Relaxed structures: NbN

Films of NbN with (11-20) faces were cut to different thicknesses. Each has the bulk's composition, and bare surfaces. The in-plane lattice was held at the bulk's, and all atoms relaxed.

The (11-20) surface of NbN (P-6m2), 13.3 Å film, relaxed in PBE:
18
Lattice="5.129 0 0 0 2.8824 0 0 0 24.8449" pbc="T T F"
Nb 2.669 1.441 6.596
N 4.136 0 6.663
N 1.696 0 7.969
Nb 5.124 1.441 7.958
N 4.292 0 9.468
Nb 2.571 1.441 9.464
N 1.719 0 10.941
Nb 0.012 1.441 10.94
N 4.279 0 12.422
Nb 2.574 1.441 12.422
N 1.719 0 13.904
Nb 0.012 1.441 13.905
N 4.292 0 15.377
Nb 2.571 1.441 15.381
N 1.696 0 16.876
Nb 5.124 1.441 16.887
N 4.136 0 18.182
Nb 2.669 1.441 18.249
